Relaxed structures: ZnS

In ZnS, every Zn atom was replaced by Mg or Sn. Each began in the structure of ZnS, and the atoms and the lattice relaxed within its symmetry.

ZnS (Fm-3m), relaxed in WC (GPAW):
{"group": "Fm-3m", "cell": {"a": 5.023}, "sites": [["S", "4b", 0, 0, 0.5], ["Zn", "4a", 0, 0, 0]]}

ZnS (Fm-3m), relaxed in optB88-vdW (CP2K):
{"group": "Fm-3m", "cell": {"a": 5.121}, "sites": [["S", "4b", 0, 0, 0.5], ["Zn", "4a", 0, 0, 0]]}

MgS (Fm-3m), relaxed in optB88-vdW (CP2K):
{"group": "Fm-3m", "cell": {"a": 5.242}, "sites": [["Mg", "4a", 0, 0, 0], ["S", "4b", 0, 0, 0.5]]}

SnS (Fm-3m), unstable to distortion according to a learned potential, relaxed in HSE06 (our DFT code):
{"group": "Fm-3m", "cell": {"a": 5.812}, "sites": [["S", "4b", 0, 0, 0.5], ["Sn", "4a", 0, 0, 0]]}

SnS (Fm-3m), unstable to distortion according to a learned potential, relaxed in optB88-vdW (CP2K):
{"group": "Fm-3m", "cell": {"a": 5.922}, "sites": [["S", "4b", 0, 0, 0.5], ["Sn", "4a", 0, 0, 0]]}

SnS (Fm-3m), held on the lattice of ZnS, relaxed in PBEsol (our DFT code):
{"group": "Fm-3m", "cell": {"a": 5.018}, "sites": [["S", "4b", 0, 0, 0.5], ["Sn", "4a", 0, 0, 0]]}

SnS (Fm-3m), held on the lattice of ZnS, relaxed in WC (GPAW):
{"group": "Fm-3m", "cell": {"a": 5.023}, "sites": [["S", "4b", 0, 0, 0.5], ["Sn", "4a", 0, 0, 0]]}

SnS (Fm-3m), held on the lattice of ZnS, relaxed in r2SCAN (VASP):
{"group": "Fm-3m", "cell": {"a": 5.063}, "sites": [["S", "4b", 0, 0, 0.5], ["Sn", "4a", 0, 0, 0]]}

SnS (Fm-3m), held on the lattice of ZnS, relaxed in HSE06 (our DFT code):
{"group": "Fm-3m", "cell": {"a": 5.077}, "sites": [["S", "4b", 0, 0, 0.5], ["Sn", "4a", 0, 0, 0]]}

SnS (Fm-3m), held on the lattice of ZnS, relaxed in optB88-vdW (CP2K):
{"group": "Fm-3m", "cell": {"a": 5.121}, "sites": [["S", "4b", 0, 0, 0.5], ["Sn", "4a", 0, 0, 0]]}
